Computed properties of HfW3O8 (P1)

This crystal was built from HfO2 (P21/c) by replacing 75% of the Hf by W in an ordered pattern.

The geometry is from PBE (420 eV cutoff). Values from the machine-learned potential SevenNet-0 follow a separate relaxation.

Computing times, on virtual CPUs of a shared Intel Xeon (Granite Rapids) server
Method | k-points | One run
PBE | 6×6×6 | 4 min on 1 CPU
SevenNet-0 | n/a | under 1 s on 1 CPU
One run is the wall time to compute the 12-atom cell from scratch, at fixed geometry with those k-points, plus any analysis of its bands, orbitals and charges, which differs between methods.

The density of states is a broadened average over interpolated bands, and can be 20% or more from the value at the Fermi level itself.

Property | Method and value
Formation energy (eV/atom) | PBE gives −1.985
Volume per atom (Å³) | PBE gives 10.76, SevenNet-0 gives 11.80
Bulk modulus (GPa) | SevenNet-0 gives 170
Density of states within 0.4 eV of E_F (states/eV per atom) | PBE gives 0.42

It has no band gap in PBE, and the states at the Fermi level are mainly W d.

At 0 K, SevenNet-0 finds no imaginary vibration at the zone centre.

The crystal is triclinic (P1). Its primitive cell in extended XYZ format, in Å:
12
Lattice="4.9927 -0.0298 -0.2291 -0.0299 4.7945 -0.0064 -1.0861 -0.0022 5.4447" pbc="T T T"
O 1.024 3.536 5.268
O 2.307 1.227 2.723
O 2.844 1.209 -0.038
O 1.645 3.556 2.511
O -0.122 1.503 2.035
O 4.47 3.797 0.423
O 4.011 3.32 3.181
O -0.712 0.94 4.701
W 0.739 2.105 3.772
W 2.609 4.517 4.166
W 3.263 2.609 1.48
Hf 1.182 0.256 1.034